Relaxed structures: ZrSn3S8

The amount of Pb in ZrSn3S8 was varied, by putting it in place of one Sn atom (site 3 of 3) in cells of 36 and 24 atoms. In each cell the atoms and the lattice relaxed.

Pb substituting for Sn (site 3 of 3) in ZrSn3S8 (P3m1), 11.1% Pb, relaxed in HSE06+D3 (VASP):
{"group": "P31m", "cell": {"a": 6.344, "c": 24.363}, "sites": [["Pb", "1a", 0, 0, 0.5623], ["S", "1a", 0, 0, 0.3708], ["S", "1a", 0, 0, 0.8722], ["S", "2b", "1/3", "2/3", 0.3707], ["S", "2b", "1/3", "2/3", 0.8721], ["S", "3c", 0, 0.3332, 0.7536], ["S", "3c", 0, 0.3333, 0.2522], ["S", "3c", 0, 0.3333, 0.0044], ["S", "3c", 0, 0.3438, 0.5016], ["S", "3c", 0, 0.6563, 0.623], ["S", "3c", 0, 0.6667, 0.1223], ["Sn", "2b", "1/3", "2/3", 0.5623], ["Sn", "3c", 0, 0.6667, 0.3115], ["Sn", "3c", 0, 0.6667, 0.8129], ["Zr", "1a", 0, 0, 0.0634], ["Zr", "2b", "1/3", "2/3", 0.0634]]}

Pb substituting for Sn (site 3 of 3) in ZrSn3S8 (P3m1), 11.1% Pb, relaxed in rVV10 (our DFT code):
{"group": "P31m", "cell": {"a": 6.483, "c": 23.467}, "sites": [["Pb", "1a", 0, 0, 0.5624], ["S", "1a", 0, 0, 0.376], ["S", "1a", 0, 0, 0.8756], ["S", "2b", "1/3", "2/3", 0.3757], ["S", "2b", "1/3", "2/3", 0.8755], ["S", "3c", 0, 0.3331, 0.7486], ["S", "3c", 0, 0.3332, 0.2489], ["S", "3c", 0, 0.3334, 0.002], ["S", "3c", 0, 0.3456, 0.4969], ["S", "3c", 0, 0.6541, 0.6274], ["S", "3c", 0, 0.6667, 0.1247], ["Sn", "2b", "1/3", "2/3", 0.5622], ["Sn", "3c", 0, 0.6667, 0.8122], ["Sn", "3c", 0, 0.6668, 0.3124], ["Zr", "1a", 0, 0, 0.0633], ["Zr", "2b", "1/3", "2/3", 0.0634]]}

Pb substituting for Sn (site 3 of 3) in ZrSn3S8 (P3m1), 11.1% Pb, relaxed in r2SCAN+D3(BJ) (our DFT code):
{"group": "P31m", "cell": {"a": 6.365, "c": 23.759}, "sites": [["Pb", "1a", 0, 0, 0.5621], ["S", "1a", 0, 0, 0.3729], ["S", "1a", 0, 0, 0.874], ["S", "2b", "1/3", "2/3", 0.3727], ["S", "2b", "1/3", "2/3", 0.874], ["S", "3c", 0, 0.3332, 0.7514], ["S", "3c", 0, 0.3333, 0.2502], ["S", "3c", 0, 0.3333, 0.0031], ["S", "3c", 0, 0.3449, 0.4992], ["S", "3c", 0, 0.6553, 0.625], ["S", "3c", 0, 0.6667, 0.1242], ["Sn", "2b", "1/3", "2/3", 0.5621], ["Sn", "3c", 0, 0.6667, 0.8128], ["Sn", "3c", 0, 0.6667, 0.3115], ["Zr", "1a", 0, 0, 0.0637], ["Zr", "2b", "1/3", "2/3", 0.0637]]}

Pb substituting for Sn (site 3 of 3) in ZrSn3S8 (P3m1), 16.7% Pb, relaxed in HSE06+D3 (VASP):
24
Lattice="3.6673 0 0 -1.8337 3.176 0 0 0 48.7314" pbc="T T T"
S 0 2.117 0.083
Zr 0 0 1.518
S 1.834 1.059 2.952
S 0 2.117 6.119
Sn 1.834 1.059 7.562
S 0 0 9.005
S 0 2.117 12.144
Pb 0 0 13.695
S 1.834 1.059 15.246
S 0 2.117 18.386
Sn 1.834 1.059 19.829
S 0 0 21.272
S 0 2.117 24.505
Zr 0 0 25.94
S 1.834 1.059 27.374
S 0 2.117 30.544
Sn 1.834 1.059 31.987
S 0 0 33.429
S 0 2.117 36.621
Sn 0 0 38.065
S 1.834 1.059 39.507
S 0 2.117 42.706
Sn 1.834 1.059 44.15
S 0 0 45.591

Pb substituting for Sn (site 3 of 3) in ZrSn3S8 (P3m1), 16.7% Pb, relaxed in rVV10 (our DFT code):
24
Lattice="3.7507 0 0 -1.8753 3.2482 0 0 0 46.8454" pbc="T T T"
S 0 2.165 0.029
Zr 0 0 1.465
S 1.875 1.083 2.9
S 0 2.165 5.81
Sn 1.875 1.083 7.299
S 0 0 8.785
S 0 2.165 11.543
Pb 0 0 13.163
S 1.875 1.083 14.778
S 0 2.165 17.557
Sn 1.875 1.083 19.047
S 0 0 20.532
S 0 2.165 23.488
Zr 0 0 24.924
S 1.875 1.083 26.359
S 0 2.165 29.267
Sn 1.875 1.083 30.755
S 0 0 32.239
S 0 2.165 35.106
Sn 0 0 36.594
S 1.875 1.083 38.078
S 0 2.165 40.943
Sn 1.875 1.083 42.431
S 0 0 43.915

Pb substituting for Sn (site 3 of 3) in ZrSn3S8 (P3m1), 16.7% Pb, relaxed in r2SCAN+D3(BJ) (our DFT code):
24
Lattice="3.6814 0 0 -1.8407 3.1882 0 0 0 47.4698" pbc="T T T"
S 0 2.125 0.049
Zr 0 0 1.485
S 1.841 1.063 2.919
S 0 2.125 5.912
Sn 1.841 1.063 7.367
S 0 0 8.82
S 0 2.125 11.768
Pb 0 0 13.343
S 1.841 1.063 14.916
S 0 2.125 17.866
Sn 1.841 1.063 19.321
S 0 0 20.774
S 0 2.125 23.833
Zr 0 0 25.269
S 1.841 1.063 26.704
S 0 2.125 29.695
Sn 1.841 1.063 31.149
S 0 0 32.602
S 0 2.125 35.623
Sn 0 0 37.077
S 1.841 1.063 38.53
S 0 2.125 41.551
Sn 1.841 1.063 43.005
S 0 0 44.457
